Relaxed structures from a DFT study of Sb on Al's site in AlN (P63mc); neutral

They can include metastable forms, forms that only their symmetry keeps from distorting, and reference structures, such as a clean host or a free molecule. Many lattices were held, and may come from another functional.

A supercell with the defect (35 Al, 36 N and 1 Sb atoms), relaxed in r2SCAN:
72
Lattice="9.3154 0 0 4.6577 8.0673 0 0 0 9.952" pbc="T T T"
Al 4.658 4.482 0.014
Al 9.316 7.171 0.012
Sb 9.316 1.794 0.073
N 3.083 1.779 1.895
N 6.228 1.779 1.895
N 4.656 4.48 1.905
N 7.781 4.468 1.895
N 10.846 4.468 1.895
N 6.208 7.192 1.895
N 9.313 7.169 1.903
N 12.418 7.192 1.895
Al 4.658 0.896 2.488
Al 3.096 3.58 2.488
Al 6.22 3.58 2.488
Al 4.658 6.285 2.488
Al 7.763 6.275 2.488
Al 10.868 6.275 2.488
Al 1.589 0.875 2.643
Al 7.726 0.875 2.643
Al 9.315 3.628 2.643
N 9.313 1.791 2.722
N 4.66 0.9 4.376
N 3.109 3.588 4.382
N 6.212 3.588 4.382
N 4.66 6.276 4.382
N 7.764 6.276 4.376
N 10.872 6.276 4.376
N 1.658 0.839 4.527
N 7.663 0.839 4.527
N 9.318 3.706 4.527
Al 9.316 1.793 4.757
Al 3.144 1.802 5.006
Al 6.172 1.802 5.006
Al 4.658 4.482 4.975
Al 7.736 4.511 5.006
Al 10.896 4.511 5.005
Al 6.222 7.133 5.006
Al 12.41 7.133 5.006
Al 9.316 7.171 4.969
N 9.313 1.791 6.796
N 3.136 1.813 6.882
N 6.175 1.813 6.883
N 4.656 4.48 6.88
N 7.724 4.497 6.882
N 10.902 4.498 6.882
N 6.205 7.129 6.883
N 12.421 7.129 6.883
N 9.313 7.169 6.877
Al 1.56 0.892 7.31
Al 7.756 0.892 7.31
Al 9.315 3.594 7.31
Al 4.658 0.895 7.476
Al 3.114 3.59 7.475
Al 6.202 3.59 7.475
Al 4.658 6.265 7.475
Al 7.764 6.275 7.476
Al 10.867 6.275 7.476
N 1.66 0.838 9.208
N 7.661 0.839 9.208
N 9.318 3.709 9.207
N 4.66 0.891 9.373
N 3.106 3.587 9.378
N 6.215 3.587 9.378
N 4.66 6.279 9.378
N 7.772 6.281 9.373
N 10.864 6.281 9.373
Al 3.126 1.788 9.946
Al 6.19 1.788 9.946
Al 7.758 4.502 9.946
Al 10.874 4.503 9.946
Al 6.225 7.156 9.946
Al 12.406 7.157 9.946

A supercell with the defect (95 Al, 96 N and 1 Sb atoms), relaxed in r2SCAN:
192
Lattice="12.4205 0 0 6.2102 10.7565 0 0 0 14.928" pbc="T T T"
Al 3.14 1.79 0.003
Al 6.21 1.793 0.004
Al 9.281 1.79 0.003
Al 4.656 4.481 0.005
Al 7.764 4.481 0.006
Al 10.852 4.514 0.004
Al 13.988 4.513 0.003
Al 6.21 7.172 0.006
Al 9.315 7.171 0.005
Al 12.421 7.175 0.005
Al 15.526 7.171 0.005
Al 7.782 9.831 0.004
Al 17.059 9.832 0.003
Al 10.871 9.858 0.005
Al 13.97 9.858 0.005
Sb 12.421 1.793 0.1
N 3.085 1.781 1.903
N 6.21 1.793 1.901
N 9.335 1.782 1.903
N 4.649 4.477 1.905
N 7.771 4.477 1.905
N 10.887 4.471 1.905
N 13.954 4.47 1.904
N 6.21 7.18 1.905
N 9.315 7.17 1.901
N 12.42 7.169 1.904
N 15.526 7.17 1.901
N 7.762 9.882 1.904
N 10.866 9.86 1.904
N 13.974 9.86 1.904
N 17.078 9.882 1.903
Al 4.658 0.897 2.5
Al 7.763 0.897 2.5
Al 3.093 3.578 2.506
Al 6.21 3.585 2.494
Al 9.328 3.578 2.507
Al 4.658 6.275 2.494
Al 7.763 6.275 2.494
Al 10.867 6.275 2.5
Al 13.973 6.275 2.5
Al 6.21 8.978 2.507
Al 9.315 8.963 2.5
Al 12.421 8.964 2.497
Al 15.526 8.963 2.5
Al 1.591 0.874 2.655
Al 10.831 0.875 2.655
N 12.42 1.793 2.721
Al 12.421 3.629 2.655
N 4.673 0.899 4.395
N 7.749 0.899 4.395
N 3.103 3.585 4.406
N 6.211 3.587 4.391
N 9.318 3.584 4.406
N 4.659 6.275 4.39
N 7.762 6.274 4.391
N 10.859 6.286 4.395
N 13.983 6.286 4.395
N 6.211 8.967 4.406
N 9.321 8.95 4.395
N 12.421 8.964 4.392
N 15.521 8.95 4.395
N 1.659 0.836 4.531
N 10.763 0.836 4.531
N 12.421 3.708 4.531
Al 12.421 1.793 4.789
Al 3.142 1.795 5.037
Al 6.21 1.795 4.986
Al 9.279 1.795 5.037
Al 4.661 4.484 4.983
Al 7.76 4.483 4.983
Al 10.848 4.512 5.036
Al 13.993 4.512 5.036
Al 6.21 7.168 4.983
Al 9.314 7.17 4.986
Al 12.42 7.17 4.983
Al 15.528 7.17 4.986
Al 7.779 9.828 5.036
Al 17.062 9.828 5.036
Al 10.867 9.86 4.983
Al 13.973 9.86 4.983
N 12.42 1.792 6.828
N 3.128 1.804 6.92
N 6.21 1.794 6.884
N 9.292 1.804 6.92
N 4.665 4.486 6.88
N 7.755 4.486 6.88
N 10.846 4.496 6.919
N 13.994 4.496 6.92
N 6.21 7.162 6.88
N 9.313 7.17 6.884
N 12.42 7.172 6.881
N 15.527 7.17 6.884
N 7.764 9.834 6.92
N 17.076 9.834 6.92
N 10.868 9.859 6.881
N 13.972 9.859 6.881
Al 1.541 0.903 7.425
Al 10.879 0.903 7.425
Al 12.421 3.572 7.425
Al 4.667 0.893 7.48
Al 7.753 0.893 7.48
Al 3.12 3.594 7.483
Al 6.21 3.587 7.472
Al 9.301 3.594 7.483
Al 4.659 6.274 7.472
Al 7.762 6.274 7.472
Al 10.867 6.285 7.48
Al 13.975 6.285 7.48
Al 6.21 8.947 7.483
Al 9.324 8.958 7.48
Al 12.421 8.964 7.469
Al 15.518 8.958 7.48
N 1.557 0.895 9.349
N 10.865 0.895 9.349
N 12.421 3.59 9.349
N 4.669 0.89 9.372
N 7.753 0.89 9.372
N 3.118 3.593 9.369
N 6.211 3.586 9.372
N 9.303 3.593 9.369
N 4.659 6.275 9.372
N 7.763 6.275 9.372
N 10.869 6.288 9.371
N 13.973 6.288 9.371
N 6.211 8.95 9.369
N 9.327 8.959 9.371
N 12.421 8.964 9.369
N 15.515 8.959 9.372
Al 3.113 1.795 9.922
Al 9.307 1.796 9.922
Al 12.421 1.793 9.907
Al 10.862 4.488 9.922
Al 13.98 4.488 9.922
Al 7.765 9.852 9.922
Al 17.076 9.852 9.922
Al 6.21 1.794 9.961
Al 4.662 4.484 9.962
Al 7.759 4.484 9.962
Al 6.21 7.166 9.962
Al 9.315 7.171 9.96
Al 12.421 7.175 9.959
Al 15.527 7.171 9.961
Al 10.872 9.858 9.959
Al 13.969 9.858 9.959
N 3.122 1.801 11.817
N 9.298 1.801 11.817
N 12.42 1.792 11.821
N 10.852 4.492 11.817
N 13.989 4.492 11.818
N 7.764 9.841 11.817
N 17.077 9.841 11.817
N 6.21 1.795 11.858
N 4.661 4.484 11.861
N 7.759 4.484 11.861
N 6.21 7.166 11.861
N 9.312 7.169 11.858
N 12.42 7.172 11.858
N 15.528 7.169 11.858
N 10.869 9.859 11.858
N 13.972 9.859 11.858
Al 1.575 0.883 12.332
Al 10.845 0.883 12.331
Al 12.42 3.612 12.332
Al 4.659 0.898 12.435
Al 7.762 0.898 12.435
Al 3.105 3.585 12.424
Al 6.21 3.586 12.447
Al 9.316 3.585 12.424
Al 4.658 6.274 12.447
Al 7.763 6.274 12.447
Al 10.866 6.275 12.435
Al 13.975 6.275 12.435
Al 6.21 8.964 12.424
Al 9.315 8.962 12.435
Al 12.421 8.964 12.447
Al 15.526 8.962 12.435
N 1.667 0.83 14.207
N 10.755 0.831 14.206
N 12.42 3.718 14.207
N 4.67 0.894 14.338
N 7.751 0.894 14.338
N 3.097 3.581 14.336
N 6.211 3.586 14.347
N 9.324 3.581 14.336
N 4.658 6.275 14.347
N 7.763 6.275 14.347
N 10.864 6.288 14.338
N 13.977 6.287 14.338
N 6.211 8.973 14.336
N 9.325 8.955 14.338
N 12.421 8.964 14.345
N 15.518 8.955 14.338

A supercell with the defect (35 Al, 36 N and 1 Sb atoms), relaxed in HSE06 with r2SCAN's correction to the forces for the k-mesh:
72
Lattice="9.3133 0 0 4.6567 8.0656 0 0 0 9.9491" pbc="T T T"
Al 4.657 4.481 0.015
Al 9.314 7.17 0.013
Sb 9.314 1.793 0.066
N 3.081 1.778 1.893
N 6.227 1.778 1.893
N 4.654 4.479 1.905
N 7.78 4.467 1.893
N 10.842 4.467 1.893
N 6.207 7.191 1.893
N 9.311 7.167 1.903
N 12.416 7.192 1.893
Al 4.657 0.896 2.487
Al 3.095 3.579 2.486
Al 6.219 3.579 2.486
Al 4.657 6.285 2.486
Al 7.761 6.273 2.487
Al 10.866 6.273 2.487
Al 1.586 0.877 2.643
Al 7.727 0.877 2.643
Al 9.313 3.624 2.643
N 9.311 1.791 2.737
N 4.659 0.9 4.374
N 3.108 3.588 4.381
N 6.21 3.587 4.381
N 4.659 6.274 4.381
N 7.762 6.275 4.374
N 10.87 6.275 4.374
N 1.66 0.838 4.528
N 7.659 0.838 4.528
N 9.316 3.708 4.528
Al 9.314 1.793 4.754
Al 3.144 1.802 5.004
Al 6.17 1.802 5.004
Al 4.657 4.481 4.972
Al 7.734 4.511 5.004
Al 10.894 4.511 5.004
Al 6.221 7.131 5.004
Al 12.407 7.131 5.004
Al 9.314 7.17 4.966
N 9.311 1.79 6.791
N 3.135 1.813 6.882
N 6.173 1.812 6.882
N 4.655 4.479 6.878
N 7.723 4.496 6.882
N 10.899 4.497 6.882
N 6.204 7.127 6.882
N 12.419 7.127 6.882
N 9.311 7.167 6.874
Al 1.558 0.893 7.304
Al 7.756 0.893 7.305
Al 9.313 3.591 7.304
Al 4.657 0.894 7.473
Al 3.113 3.59 7.472
Al 6.2 3.59 7.472
Al 4.657 6.263 7.472
Al 7.763 6.274 7.473
Al 10.864 6.274 7.473
N 1.645 0.847 9.206
N 7.674 0.847 9.207
N 9.316 3.691 9.206
N 4.66 0.891 9.371
N 3.105 3.586 9.376
N 6.213 3.586 9.376
N 4.66 6.278 9.376
N 7.771 6.28 9.371
N 10.861 6.28 9.371
Al 3.123 1.788 9.942
Al 6.191 1.788 9.942
Al 7.757 4.5 9.942
Al 10.871 4.5 9.942
Al 6.223 7.157 9.942
Al 12.405 7.157 9.942

A supercell with the defect (35 Al, 36 N and 1 Sb atoms), relaxed in PBEsol with r2SCAN's correction to the forces for the k-mesh:
72
Lattice="9.3391 0 0 4.6695 8.0879 0 0 0 9.9644" pbc="T T T"
Al 4.67 4.494 0.014
Al 9.34 7.19 0.011
Sb 9.34 1.798 0.093
N 3.091 1.784 1.897
N 6.243 1.784 1.897
N 4.667 4.491 1.909
N 7.8 4.48 1.897
N 10.874 4.48 1.897
N 6.223 7.21 1.897
N 9.336 7.187 1.906
N 12.45 7.21 1.897
Al 4.669 0.899 2.488
Al 3.104 3.589 2.488
Al 6.235 3.589 2.489
Al 4.669 6.301 2.489
Al 7.782 6.29 2.488
Al 10.896 6.29 2.488
Al 1.597 0.875 2.643
Al 7.742 0.875 2.643
Al 9.339 3.642 2.643
N 9.336 1.796 2.71
N 4.672 0.902 4.381
N 3.117 3.598 4.387
N 6.228 3.598 4.387
N 4.673 6.292 4.387
N 7.784 6.292 4.381
N 10.9 6.293 4.381
N 1.659 0.844 4.533
N 7.686 0.844 4.533
N 9.342 3.712 4.533
Al 9.34 1.798 4.77
Al 3.153 1.809 5.011
Al 6.187 1.808 5.011
Al 4.67 4.494 4.98
Al 7.754 4.523 5.011
Al 10.925 4.523 5.011
Al 6.237 7.15 5.011
Al 12.442 7.15 5.011
Al 9.34 7.19 4.974
N 9.336 1.795 6.801
N 3.144 1.818 6.893
N 6.19 1.818 6.893
N 4.667 4.491 6.889
N 7.743 4.508 6.893
N 10.929 4.509 6.893
N 6.22 7.147 6.893
N 12.453 7.147 6.893
N 9.337 7.187 6.885
Al 1.562 0.895 7.32
Al 7.777 0.895 7.32
Al 9.339 3.601 7.32
Al 4.669 0.896 7.486
Al 3.122 3.6 7.485
Al 6.217 3.6 7.485
Al 4.67 6.28 7.485
Al 7.784 6.291 7.486
Al 10.894 6.292 7.486
N 1.667 0.84 9.221
N 7.68 0.84 9.222
N 9.342 3.72 9.221
N 4.673 0.893 9.386
N 3.115 3.597 9.392
N 6.23 3.597 9.392
N 4.673 6.295 9.392
N 7.793 6.297 9.387
N 10.891 6.298 9.386
Al 3.133 1.793 9.956
Al 6.207 1.793 9.956
Al 7.778 4.513 9.956
Al 10.901 4.513 9.956
Al 6.241 7.176 9.956
Al 12.439 7.176 9.956
